Relaxed structures: Si2CGe

One point defect at a time was put into Si2CGe: Si-on-C antisite (next to 3 Ge and 1 Si); Ge-on-Si antisite (site 3 of 4). The perfect cell has 32 atoms. Its lattice was held, and the atoms relaxed.

Si2CGe (R3m), relaxed in PBE+D3(BJ) (GPAW):
{"group": "R3m", "cell": {"a": 3.498, "c": 35.256}, "sites": [["C", "3a", 0, 0, 0.407], ["C", "3a", 0, 0, 0.8415], ["Ge", "3a", 0, 0, 0.0916], ["Ge", "3a", 0, 0, 0.5923], ["Si", "3a", 0, 0, 0.1599], ["Si", "3a", 0, 0, 0.3532], ["Si", "3a", 0, 0, 0.6589], ["Si", "3a", 0, 0, 0.8956]]}

A neutral Si-on-C antisite (next to 3 Ge and 1 Si) in Si2CGe (R3m), 32-atom cell, relaxed in PBE+D3(BJ) (GPAW):
{"group": "R3m", "cell": {"a": 6.995, "c": 35.256}, "sites": [["C", "3a", 0, 0, 0.9077], ["C", "9b", 0.1671, 0.3343, 0.2416], ["C", "9b", 0.168, 0.3361, 0.6752], ["Ge", "3a", 0, 0, 0.1574], ["Ge", "3a", 0, 0, 0.6575], ["Ge", "9b", 0.0254, 0.5127, 0.6564], ["Ge", "9b", 0.1686, 0.3373, 0.4916], ["Si", "3a", 0, 0, 0.0909], ["Si", "3a", 0, 0, 0.3453], ["Si", "3a", 0, 0, 0.409], ["Si", "3a", 0, 0, 0.5895], ["Si", "3a", 0, 0, 0.8549], ["Si", "9b", 0.0051, 0.5026, 0.5893], ["Si", "9b", 0.1667, 0.3334, 0.1875], ["Si", "9b", 0.1684, 0.3369, 0.7288], ["Si", "9b", 0.1756, 0.3511, 0.4256]]}

A neutral Ge-on-Si antisite (site 3 of 4) in Si2CGe (R3m), 32-atom cell, relaxed in PBE+D3(BJ) (GPAW):
{"group": "R3m", "cell": {"a": 6.995, "c": 35.256}, "sites": [["C", "3a", 0, 0, 0.4104], ["C", "3a", 0, 0, 0.8428], ["C", "9b", 0.1668, 0.3335, 0.1763], ["C", "9b", 0.1671, 0.3342, 0.7421], ["Ge", "3a", 0, 0, 0.1584], ["Ge", "3a", 0, 0, 0.3533], ["Ge", "3a", 0, 0, 0.6577], ["Ge", "9b", 0.0094, 0.5047, 0.657], ["Ge", "9b", 0.1669, 0.3338, 0.4918], ["Si", "3a", 0, 0, 0.0903], ["Si", "3a", 0, 0, 0.5912], ["Si", "3a", 0, 0, 0.8965], ["Si", "9b", 0.0003, 0.5002, 0.5907], ["Si", "9b", 0.0012, 0.5006, 0.3547], ["Si", "9b", 0.0013, 0.5006, 0.0905], ["Si", "9b", 0.1669, 0.3339, 0.2301]]}
